Relaxed structures: InSe

One point defect at a time was put into InSe: In-on-Se antisite; In vacancy. The perfect cell has 32 atoms. Its lattice was held, and the atoms relaxed.

A neutral In-on-Se antisite in InSe (P63/mmc), 32-atom cell, spin-polarized, relaxed in PBE+D3(BJ) (VASP):
{"group": "P3m1", "cell": {"a": 8.066, "c": 16.774}, "sites": [["In", "1a", 0, 0, 0.162], ["In", "1a", 0, 0, 0.3276], ["In", "1a", 0, 0, 0.5509], ["In", "1c", "2/3", "1/3", 0.6662], ["In", "1c", "2/3", "1/3", 0.8328], ["In", "3d", 0.0008, 0.5004, 0.1698], ["In", "3d", 0.1625, 0.3249, 0.6664], ["In", "3d", 0.1682, 0.3365, 0.8344], ["In", "3d", 0.501, 0.002, 0.3371], ["Se", "1a", 0, 0, 0.9094], ["Se", "1c", "2/3", "1/3", 0.0943], ["Se", "1c", "2/3", "1/3", 0.4144], ["Se", "3d", 0.0019, 0.5009, 0.5908], ["Se", "3d", 0.1629, 0.3257, 0.4127], ["Se", "3d", 0.1692, 0.3384, 0.0912], ["Se", "3d", 0.5014, 0.0028, 0.9117]]}

A neutral In vacancy in InSe (P63/mmc), 32-atom cell, spin-polarized, relaxed in PBE+D3(BJ) (VASP):
{"group": "P3m1", "cell": {"a": 8.066, "c": 16.774}, "sites": [["In", "1a", 0, 0, 0.2473], ["In", "1c", "2/3", "1/3", 0.6634], ["In", "1c", "2/3", "1/3", 0.8313], ["In", "3d", 0.1656, 0.3312, 0.6636], ["In", "3d", 0.1656, 0.3312, 0.8311], ["In", "3d", 0.5033, 0.0066, 0.1636], ["In", "3d", 0.5033, 0.0066, 0.3309], ["Se", "1a", 0, 0, 0.5848], ["Se", "1a", 0, 0, 0.9099], ["Se", "1c", "2/3", "1/3", 0.0823], ["Se", "1c", "2/3", "1/3", 0.4123], ["Se", "3d", 0.0012, 0.5006, 0.5868], ["Se", "3d", 0.0012, 0.5006, 0.9079], ["Se", "3d", 0.1444, 0.2888, 0.1185], ["Se", "3d", 0.1444, 0.2888, 0.376]]}
